Tetragonal Tl2TaSCl5 from first principles

The starting structure is a calculated one from the Alexandria database (agm005167958).

How was it computed?
We optimised the atoms and lattice with plane-wave HSE06 in VASP, keeping the symmetry. For comparison we relaxed it with r2SCAN (VASP) and the machine-learned potential PET-MAD-S 1.6.

Computing times, on virtual CPUs of a shared Intel Xeon server
Method | k-points | One run
HSE06 (VASP) | 3×3×3 | 6.7 min on 12 CPUs
r2SCAN (VASP) | 6×6×6 | 3.1 min on 2 CPUs
LAK (VASP) | 6×6×6 | 10 min on 1 CPU
rMS-RPBEl (VASP) | 6×6×6 | 2.8 min on 4 CPUs
DD-RSH-CAM (VASP) | 3×3×3 | 4.5 min on 12 CPUs
PET-MAD-S 1.6 | n/a | under 1 s on 1 CPU
One run is the wall time to compute the 9-atom cell from scratch, at fixed geometry with those k-points, plus any analysis of its bands, orbitals and charges, which differs between methods. One run of DD-RSH-CAM (VASP) leaves out the run for its permittivity. Semilocal runs correct the energies, forces and stresses of HSE06 (VASP) for a coarse k-mesh, and a single run's time leaves them out.

A machine-learned potential finds that this structure, once disturbed, distorts and gains at least 9 meV per atom. Spin-orbit coupling is left out of the properties listed below, though the crystal holds Tl. The formation energy's elemental references include the S8 molecule. The HSE06 k-mesh is coarse, which can put its gap about 0.05 eV off.

Where are the atoms?
data_Tl2TaSCl5
_symmetry_space_group_name_H-M 'I4mm'
_symmetry_Int_Tables_number 107
_cell_length_a 6.928
_cell_length_b 6.928
_cell_length_c 10.756
_cell_angle_alpha 90
_cell_angle_beta 90
_cell_angle_gamma 90
loop_
_atom_site_label
_atom_site_fract_x
_atom_site_fract_y
_atom_site_fract_z
S1 0 0 0.0348
Cl1 0 0 0.4833
Cl2 0.2415 0.2415 0.2656
Ta1 0 0 0.2398
Tl1 0 0.5 0.0024

What does the calculation predict?
Band gap (eV): HSE06 gives 3.23, r2SCAN gives 2.42
Formation energy (eV/atom): HSE06 gives −1.238, r2SCAN gives −1.368, PET-MAD-S 1.6 gives −1.388
Volume per atom (Å³): HSE06 gives 28.68, r2SCAN gives 27.27, PET-MAD-S 1.6 gives 27.44
Harmonic-mean electron mass (m_e): HSE06 gives 1.499, r2SCAN gives 1.442

In HSE06 the gap is indirect; the conduction edge is mainly Ta d. rMS-RPBEl in the program VASP disagrees on the volume per atom, giving 33.57 Å³. Local-orbital BLYP in the program SIESTA disagrees on the volume per atom, giving 31.68 Å³.

What is known of its stability?
At 0 K, PET-MAD-S 1.6 finds it unstable, with imaginary vibration at the zone centre (down to 48i cm⁻¹).